Crystal record: InGaNSb (Pmn21)

InGaNSb was built from InGaAsSb (Pmn21; itself made from GaSb by substitution) by replacing As by N.

How was it computed?
Structure relaxed by PBEsol in the program VASP. Relaxed separately: the machine-learned potential SevenNet-0.

Computing times, on virtual CPUs of a shared server
Method | k-points | One run
PBEsol (VASP) | 9×4×6 | 4.9 min on 2 CPUs
SevenNet-0 | n/a | under 1 s on 1 CPU
One run is the wall time to compute the 8-atom cell from scratch, at fixed geometry with those k-points, plus any analysis of its bands, orbitals and charges, which differs between methods.

The cell's proportions changed by 38% as it relaxed. The density of states is a broadened average over interpolated bands, and can be 20% or more from the value at the Fermi level itself.

What does the calculation predict?
Property | Method and value
Formation energy (eV/atom) | PBEsol gives −0.103, SevenNet-0 gives −0.038
Volume per atom (Å³) | PBEsol gives 19.23, SevenNet-0 gives 20.67
Density of states at E_F (states/eV per atom) | PBEsol gives 0.27

It has no band gap in PBEsol.

What is known of its stability?
At 0 K, SevenNet-0 finds almost no stiffness against one strain.

Where are the atoms?
data_InGaNSb
_symmetry_space_group_name_H-M 'Pmn21'
_symmetry_Int_Tables_number 31
_cell_length_a 3.23
_cell_length_b 8.994
_cell_length_c 5.295
_cell_angle_alpha 90
_cell_angle_beta 90
_cell_angle_gamma 90
loop_
_atom_site_label
_atom_site_fract_x
_atom_site_fract_y
_atom_site_fract_z
Ga1 0 0.4439 0.947
N1 0 0.5709 0.2404
In1 0 0.8252 0.1504
Sb1 0 0.1637 0.1622